Crystal record: BaRhSiO6 (P312)

BaRhSiO6 was derived from BaIrGeO6 (P312) by replacing Ge by Si, then replacing Ir by Rh.

The geometry is from r2SCAN (our DFT code, 500 eV cutoff) under symmetry constraints. Single-point runs followed with PBEsol+SOC (VASP). Values from PBEsol (our DFT code) follow a separate relaxation.

Computing times, on virtual CPUs of a shared AMD EPYC server
Method | k-points | One run
r2SCAN (our DFT code) | 7×7×5 | 66 s on 1 CPU
r2SCAN (VASP) | 7×7×5 | not given
PBEsol (our DFT code) | 7×7×5 | 44 s on 1 CPU
PBEsol+SOC (VASP) | 7×7×5 | not given
MN15-L (VASP) | 7×7×5 | not given
LAK (VASP) | 7×7×5 | not given
HSE12s (our DFT code) | 7×7×5 | 68 s on 6 CPUs
HSE06 (our DFT code) | 7×7×5 | 68 s on 6 CPUs
PBEsol+DMFT (w2dynamics) | 8×8×6 | not given
One run is the wall time to compute the 9-atom cell from scratch, at fixed geometry with those k-points, plus any analysis of its bands, orbitals and charges, which differs between methods. DMFT's k-points and times are for primitive cells, which can have fewer atoms, and one run covers its bands and all the iterations of its loop.

r2SCAN tends to overstate a metal's moments. r2SCAN often misses the gap of magnetic compounds like this one. The density of states is a broadened average over interpolated bands, and can be 20% or more from the value at the Fermi level itself. Bulk BaRhSiO6 was computed with parallel spins. At its relaxed geometry under PBEsol, the lower of two antiparallel starts ends within 15 meV per magnetic atom, so the true order is left open. That test may not hold for r2SCAN, which finds much larger moments.

The crystal is trigonal (P312). Its primitive cell in POSCAR format:
BaRhSiO6
1.0
2.4788 4.2933 0
2.4788 -4.2933 0
0 0 -5.8017
O Si Ba Rh
6 1 1 1
Direct
0.0215 0.3939 0.6773
0.6061 0.6275 0.6773
0.3725 0.9785 0.6773
0.6061 0.9785 0.3227
0.3725 0.3939 0.3227
0.0215 0.6275 0.3227
0.3333 0.6667 0.5
0 0 0
0.6667 0.3333 0.5

Property | Method and value
Formation energy (eV/atom) | r2SCAN gives −1.942
Spin moment per atom (μB) | r2SCAN gives 0.32, PBEsol gives 0.13, PBEsol+SOC gives 0.13
Volume per atom (Å³) | r2SCAN gives 13.72
Density of states at E_F (states/eV per atom) | r2SCAN gives 0.21, PBEsol gives 0.63, PBEsol+SOC gives 0.64

It has no band gap in r2SCAN, and the states at the Fermi level are mainly O p and Rh d. Dynamical mean-field theory (PBEsol+DMFT in w2dynamics; U = 4.5 eV and J = 0.67 eV on Rh d; a static U of 8 eV on O p) describes the paramagnet at 600 K. Such results depend on U and J, and some true Mott insulators stay metals. The paramagnet is a metal whose quasiparticles are damped, so its mass enhancement is rough. It has a mass enhancement of 1.5 and unscreened d moments of up to 0.7 μB.

At 0 K, r2SCAN finds no imaginary vibration at the zone centre.